Relaxed structures: SeO2

In SeO2, every Se atom was replaced by S or Te. Each began in the structure of SeO2, and the atoms and the lattice relaxed within its symmetry.

SO2 (P42/mbc), unstable to distortion according to a learned potential, relaxed in r2SCAN+D3(BJ) (VASP) (doubtful: two programs disagree under rev-vdW-DF2):
{"group": "P4_2/mbc", "cell": {"a": 8.275, "c": 4.785}, "sites": [["O", "8g", 0.1352, 0.3648, 0.25], ["O", "8h", 0.0381, 0.822, 0], ["S", "8h", 0.1297, 0.2247, 0]]}

SO2 (P42/mbc), unstable to distortion according to a learned potential, relaxed in rev-vdW-DF2 (VASP) (doubtful: two programs disagree under rev-vdW-DF2):
{"group": "P4_2/mbc", "cell": {"a": 8.329, "c": 4.843}, "sites": [["O", "8g", 0.1327, 0.3673, 0.25], ["O", "8h", 0.0398, 0.8216, 0], ["S", "8h", 0.1284, 0.2256, 0]]}

TeO2 (P42/mbc), unstable to distortion according to a learned potential, relaxed in r2SCAN+D3(BJ) (VASP):
{"group": "P4_2/mbc", "cell": {"a": 8.492, "c": 5.332}, "sites": [["O", "8g", 0.147, 0.353, 0.25], ["O", "8h", 0.0664, 0.8347, 0], ["Te", "8h", 0.1495, 0.1874, 0]]}

TeO2 (P42/mbc), unstable to distortion according to a learned potential, relaxed in rev-vdW-DF2 (VASP):
{"group": "P4_2/mbc", "cell": {"a": 8.421, "c": 5.387}, "sites": [["O", "8g", 0.1382, 0.3618, 0.25], ["O", "8h", 0.0751, 0.8355, 0], ["Te", "8h", 0.1463, 0.1915, 0]]}
